Monoclinic NbWN2I2 from first principles

The starting structure is that of NbS2 (R3m), with S replaced by equal parts of N and I and half of the Nb replaced by W in one ordered arrangement.

VASP relaxed the cell in PBE+D3(BJ), with PBE PAW potentials (N, Nb_sv, I, W_sv), a 520 eV cutoff, Gaussian smearing of 0.1 eV.

Computing times, on virtual CPUs of a shared server
Method | k-points | One run
PBE+D3(BJ) (VASP) | 12×7×12 | 6.8 min on 2 CPUs
One run is the wall time to compute the 6-atom cell from scratch, at fixed geometry with those k-points, plus any analysis of its bands, orbitals and charges, which differs between methods.

The density of states is a broadened average over interpolated bands, and can be 20% or more from the value at the Fermi level itself. The formation energy's elemental references include the I2 molecule.

The crystal is monoclinic (Cm). Its primitive cell in POSCAR format:
NbWN2I2
1.0
0 3.2564 0
-0.8101 0 5.5739
5.9699 -1.6282 0.0084
N Nb I W
2 1 2 1
Direct
0.1074 0.3905 0.2147
0.6128 0.8548 0.2256
0.0404 0.0109 0.0808
0.8494 0.2813 0.6988
0.3559 0.7853 0.7119
0.5361 0.5111 0.0722

Formation energy (eV/atom): PBE+D3(BJ) gives −0.121
Volume per atom (Å³): PBE+D3(BJ) gives 18.06
Density of states at E_F (states/eV per atom): PBE+D3(BJ) gives 0.32

It has no band gap in PBE+D3(BJ), and the states at the Fermi level are mainly W d and Nb d. Local-orbital LDA in the program SIESTA disagrees on the formation energy, giving −0.470 eV/atom.

At 0 K, local-orbital LDA in the program SIESTA finds no imaginary vibration at the zone centre.